Relaxed structures: HfNbSnS6

In HfNbSnS6, one S atom in 24 (site 5 of 6) was replaced by P, Cl or Se. All runs used one cell of 36 atoms, in which the atoms and the lattice relaxed.

P substituting for S (site 5 of 6) in HfNbSnS6 (P3m1), 1 in 24, relaxed in PBE+D3(BJ):
{"group": "P3m1", "cell": {"a": 7.086, "c": 17.181}, "sites": [["Hf", "1b", "1/3", "2/3", 0.3367], ["Hf", "3d", 0.3334, 0.1667, 0.3367], ["Nb", "1b", "1/3", "2/3", 0.6706], ["Nb", "3d", 0.3219, 0.161, 0.6682], ["P", "1a", 0, 0, 0.7558], ["S", "1a", 0, 0, 0.0835], ["S", "1a", 0, 0, 0.4232], ["S", "1c", "2/3", "1/3", 0.2502], ["S", "1c", "2/3", "1/3", 0.5852], ["S", "1c", "2/3", "1/3", 0.9065], ["S", "3d", 0.0001, 0.5001, 0.0834], ["S", "3d", 0.0004, 0.5002, 0.7525], ["S", "3d", 0.1659, 0.3317, 0.9059], ["S", "3d", 0.1666, 0.3333, 0.2502], ["S", "3d", 0.1676, 0.3351, 0.583], ["S", "3d", 0.5, 0, 0.4231], ["Sn", "1b", "1/3", "2/3", 0.9945], ["Sn", "3d", 0.3333, 0.1666, 0.995]]}

Cl substituting for S (site 5 of 6) in HfNbSnS6 (P3m1), 1 in 24, relaxed in PBE+D3(BJ):
{"group": "P3m1", "cell": {"a": 7.127, "c": 17.323}, "sites": [["Cl", "1a", 0, 0, 0.74], ["Hf", "1b", "1/3", "2/3", 0.3352], ["Hf", "3d", 0.3334, 0.1667, 0.3365], ["Nb", "1b", "1/3", "2/3", 0.6581], ["Nb", "3d", 0.3876, 0.1938, 0.6664], ["S", "1a", 0, 0, 0.0859], ["S", "1a", 0, 0, 0.4219], ["S", "1c", "2/3", "1/3", 0.2513], ["S", "1c", "2/3", "1/3", 0.569], ["S", "1c", "2/3", "1/3", 0.9108], ["S", "3d", 0.0005, 0.5002, 0.0856], ["S", "3d", 0.0015, 0.5008, 0.4213], ["S", "3d", 0.0063, 0.5031, 0.7521], ["S", "3d", 0.1651, 0.3302, 0.5879], ["S", "3d", 0.1661, 0.3323, 0.2509], ["S", "3d", 0.1664, 0.3328, 0.9108], ["Sn", "1b", "1/3", "2/3", 0.9979], ["Sn", "3d", 0.3333, 0.1666, 0.9984]]}

Se substituting for S (site 5 of 6) in HfNbSnS6 (P3m1), 1 in 24, relaxed in PBE+D3(BJ):
{"group": "P3m1", "cell": {"a": 7.087, "c": 17.332}, "sites": [["Hf", "1b", "1/3", "2/3", 0.3364], ["Hf", "3d", 0.3333, 0.1667, 0.3365], ["Nb", "1b", "1/3", "2/3", 0.6641], ["Nb", "3d", 0.34, 0.17, 0.665], ["S", "1a", 0, 0, 0.085], ["S", "1a", 0, 0, 0.4222], ["S", "1c", "2/3", "1/3", 0.2509], ["S", "1c", "2/3", "1/3", 0.5795], ["S", "1c", "2/3", "1/3", 0.9093], ["S", "3d", 0.0002, 0.5001, 0.4221], ["S", "3d", 0.0008, 0.5004, 0.7494], ["S", "3d", 0.1662, 0.3323, 0.5816], ["S", "3d", 0.1666, 0.3332, 0.2507], ["S", "3d", 0.1678, 0.3356, 0.91], ["S", "3d", 0.5008, 0.0016, 0.0857], ["Se", "1a", 0, 0, 0.7584], ["Sn", "1b", "1/3", "2/3", 0.9991], ["Sn", "3d", 0.3335, 0.1667, 0.9973]]}
